MgSnCu2Se4 (P4mm)

This crystal was derived from MgSnZn2O4 (P4mm; itself made from SnO by substitution) by replacing Zn by Cu, then replacing O by Se.

Method
We optimised the atoms and lattice with plane-wave rev-vdW-DF2 in VASP, keeping the symmetry.

Computing times, on virtual CPUs of a shared Intel Xeon server
Method | k-points | One run
rev-vdW-DF2 (VASP) | 8×8×4 | 2.6 min on 2 CPUs
r2SCAN (VASP) | 8×8×4 | 15 min on 1 CPU
One run is the wall time to compute the 8-atom cell from scratch, at fixed geometry with those k-points, plus any analysis of its bands, orbitals and charges, which differs between methods.

The cell's proportions changed by 28% as it relaxed. A machine-learned potential finds that this structure, once disturbed, distorts and gains at least 173 meV per atom. The density of states is a broadened average over interpolated bands, and can be 20% or more from the value at the Fermi level itself.

Structure
data_MgSnCu2Se4
_symmetry_space_group_name_H-M 'P4mm'
_symmetry_Int_Tables_number 99
_cell_length_a 4.914
_cell_length_b 4.914
_cell_length_c 7.706
_cell_angle_alpha 90
_cell_angle_beta 90
_cell_angle_gamma 90
loop_
_atom_site_label
_atom_site_fract_x
_atom_site_fract_y
_atom_site_fract_z
Se1 0 0.5 0.0171
Se2 0 0.5 0.4949
Mg1 0 0 0.1423
Cu1 0.5 0.5 0.4558
Cu2 0 0 0.545
Sn1 0.5 0.5 0.833

Properties
Property | rev-vdW-DF2
Formation energy (eV/atom) | −0.226
Volume per atom (Å³) | 23.26
Density of states at E_F (states/eV per atom) | 0.51

It has no band gap in rev-vdW-DF2, and the states at the Fermi level are mainly Se p.